Relaxed structures: Pt5CdAs

One point defect at a time was put into Pt5CdAs: Cd-on-As antisite; Pt interstitial. The perfect cell has 28 atoms. Its lattice was held, and the atoms relaxed.

A neutral Cd-on-As antisite in Pt5CdAs (P4/mmm), 28-atom cell, relaxed in PBE (VASP):
{"group": "I4/mmm", "cell": {"a": 8.036, "c": 14.568}, "sites": [["As", "2b", 0, 0, 0.5], ["As", "4c", 0, 0.5, 0], ["Cd", "2a", 0, 0, 0], ["Cd", "8f", 0.25, 0.25, 0.25], ["Pt", "4d", 0, 0.5, 0.25], ["Pt", "4e", 0, 0, 0.2485], ["Pt", "16n", 0, 0.2477, 0.3931], ["Pt", "16n", 0, 0.2583, 0.1132]]}

A neutral Pt interstitial in Pt5CdAs (P4/mmm), 28-atom cell, relaxed in PBE (VASP):
{"group": "I4/mmm", "cell": {"a": 8.036, "c": 14.568}, "sites": [["As", "8h", 0.2388, 0.2388, 0], ["Cd", "4d", 0, 0.5, 0.25], ["Cd", "4e", 0, 0, 0.2576], ["Pt", "2b", 0, 0, 0.5], ["Pt", "8f", 0.25, 0.25, 0.25], ["Pt", "16n", 0, 0.2452, 0.1113], ["Pt", "16n", 0, 0.2635, 0.3923]]}
